Relaxed structures: GaAl5As6

The amount of Pb in GaAl5As6 was varied, by putting it in place of one Al atom (site 4 of 5) in cells of 36, 24 and 12 atoms. In each cell the atoms and the lattice relaxed.

Pb substituting for Al (site 4 of 5) in GaAl5As6 (Cm), 6.67% Pb, spin-polarized, relaxed in r2SCAN (VASP):
36
Lattice="-2.6044 0 9.275 -7.4919 -6.0566 -0.0023 7.4919 -6.0566 0.0023" pbc="T T T"
As 4.726 -8.075 0.144
As -2.731 -6.069 0.139
As 4.76 -4.025 0.142
As 1.314 -10.309 0.488
As 1.314 -5.842 0.488
As 1.276 -2.019 0.641
Pb 1.088 -8.075 2.064
Al -6.418 -6.087 2.055
Al 1.074 -4.007 2.057
Al -2.441 -10.124 2.589
Al -2.441 -6.027 2.589
Al -2.321 -2.019 2.581
As 6.393 -6.039 3.224
As -1.099 -4.055 3.221
As -1.36 -8.075 3.357
As -4.622 -6.041 3.74
As 2.87 -4.053 3.742
As 3.12 -8.075 3.915
Al -4.771 -8.075 5.149
Al 2.717 -6.044 5.181
Al -4.775 -4.05 5.179
Al -0.787 -8.075 5.727
Al -8.256 -6.06 5.671
Al -0.764 -4.034 5.673
As 0.515 -10.092 6.291
As 0.515 -6.059 6.291
As 0.519 -2.019 6.311
As 4.528 -6.059 6.826
As -2.964 -4.036 6.824
As -2.976 -8.075 6.856
Ga -3.171 -10.114 8.23
Ga -3.171 -6.037 8.23
Ga -3.165 -2.019 8.251
Al 0.913 -6.026 8.715
Al -6.579 -4.068 8.713
Al -6.625 -8.075 8.756

Pb substituting for Al (site 4 of 5) in GaAl5As6 (Cm), 6.67% Pb, spin-polarized, relaxed in PBE (VASP):
36
Lattice="-2.6231 0 9.3708 -7.5652 -6.1261 -0.0078 7.5652 -6.1261 0.0078" pbc="T T T"
As -2.766 -6.139 0.138
As 4.799 -4.071 0.146
As 4.766 -8.168 0.152
As 1.327 -10.423 0.506
As 1.327 -5.913 0.506
As 1.29 -2.042 0.651
Pb 1.093 -8.168 2.095
Al -6.475 -6.159 2.074
Al 1.09 -4.051 2.082
Al -2.464 -10.244 2.61
Al -2.464 -6.093 2.61
Al -2.34 -2.042 2.609
As 6.457 -6.109 3.261
As -1.108 -4.102 3.253
As -1.386 -8.168 3.393
As -4.662 -6.109 3.777
As 2.904 -4.101 3.785
As 3.148 -8.168 3.959
Al -4.802 -8.168 5.194
Al 2.749 -6.113 5.238
Al -4.817 -4.097 5.23
Al -8.328 -6.132 5.721
Al -0.763 -4.078 5.729
Al -0.787 -8.168 5.785
As 0.524 -10.208 6.358
As 0.524 -6.128 6.358
As 0.535 -2.042 6.373
As -2.998 -8.168 6.923
As 4.58 -6.13 6.897
As -2.985 -4.08 6.889
Ga -3.194 -10.231 8.313
Ga -3.194 -6.105 8.313
Ga -3.192 -2.042 8.336
Al -6.686 -8.168 8.839
Al 0.927 -6.097 8.809
Al -6.638 -4.113 8.801

Pb substituting for Al (site 4 of 5) in GaAl5As6 (Cm), 10% Pb, relaxed in r2SCAN (VASP):
24
Lattice="-7.5119 2.0245 0.0039 0.0019 8.105 0.0074 2.616 -4.0604 -9.3119" pbc="T T T"
As -0.082 2.014 -9.175
As -0.184 -2.032 -9.147
As -3.584 0.25 -8.817
As -3.572 3.793 -8.821
Pb -3.78 6.073 -7.298
Al -3.83 2.021 -7.192
Al 0.226 -2.007 -6.695
Al 0.184 1.999 -6.716
As 1.498 0.009 -6.058
As 1.31 4.036 -5.968
As -2.003 1.997 -5.554
As -1.819 6.103 -5.356
Al -2.178 0.028 -4.069
Al -2.174 4.019 -4.141
Al -5.671 2.029 -3.595
Al -5.689 6.065 -3.566
As -4.373 4.048 -2.998
As -4.394 8.101 -2.975
As -0.396 4.014 -2.474
As -0.346 0.02 -2.411
Ga -0.552 6.038 -1.076
Ga -0.598 2.053 -1.014
Al -3.99 4.093 -0.562
Al -3.981 8.063 -0.546

Pb substituting for Al (site 4 of 5) in GaAl5As6 (Cm), 10% Pb, relaxed in PBE (VASP):
24
Lattice="-7.5913 2.0463 0.0022 0.0021 8.193 0.0082 2.6412 -4.1053 -9.409" pbc="T T T"
As -0.091 2.035 -9.269
As -0.196 -2.055 -9.242
As -3.621 0.256 -8.908
As -3.61 3.832 -8.908
Pb -3.819 6.14 -7.373
Al -3.87 2.042 -7.262
Al 0.225 -2.029 -6.765
Al 0.184 2.019 -6.786
As 1.511 0.008 -6.122
As 1.321 4.079 -6.031
As -2.023 2.017 -5.609
As -1.839 6.171 -5.411
Al -2.193 4.061 -4.186
Al -2.202 0.028 -4.111
Al -5.731 2.051 -3.637
Al -5.748 6.13 -3.606
As -4.418 4.091 -3.033
As -4.443 8.188 -3.008
As -0.398 4.057 -2.504
As -0.35 0.019 -2.441
Ga -0.557 6.102 -1.086
Ga -0.606 2.075 -1.024
Al -4.033 4.139 -0.571
Al -4.025 8.149 -0.554

Pb substituting for Al (site 4 of 5) in GaAl5As6 (Cm), 20% Pb, relaxed in r2SCAN (VASP):
12
Lattice="0 -4.0613 0 -7.6425 2.0307 0.0255 2.6913 0 -9.4678" pbc="T T T"
As -0.062 -2.031 -9.308
As -3.539 0 -9.12
Pb -3.901 -2.031 -7.329
Al 0.183 -2.031 -6.809
As 1.282 0 -6.018
As -1.86 -2.031 -5.472
Al -2.184 0 -4.146
Al -5.792 -2.031 -3.588
As -4.435 0 -3.054
As -0.383 0 -2.475
Ga -0.576 -2.031 -1.082
Al -3.984 0 -0.613

Pb substituting for Al (site 4 of 5) in GaAl5As6 (Cm), 20% Pb, relaxed in PBE (VASP):
12
Lattice="0 -4.112 0 -7.7168 2.056 0.0225 2.7134 0 -9.567" pbc="T T T"
As -0.077 -2.056 -9.409
As -3.578 0 -9.209
Pb -3.937 -2.056 -7.403
Al 0.182 -2.056 -6.885
As 1.289 0 -6.084
As -1.876 -2.056 -5.525
Al -2.201 0 -4.191
Al -5.848 -2.056 -3.63
As -4.479 0 -3.092
As -0.386 0 -2.504
Ga -0.583 -2.056 -1.094
Al -4.026 0 -0.625
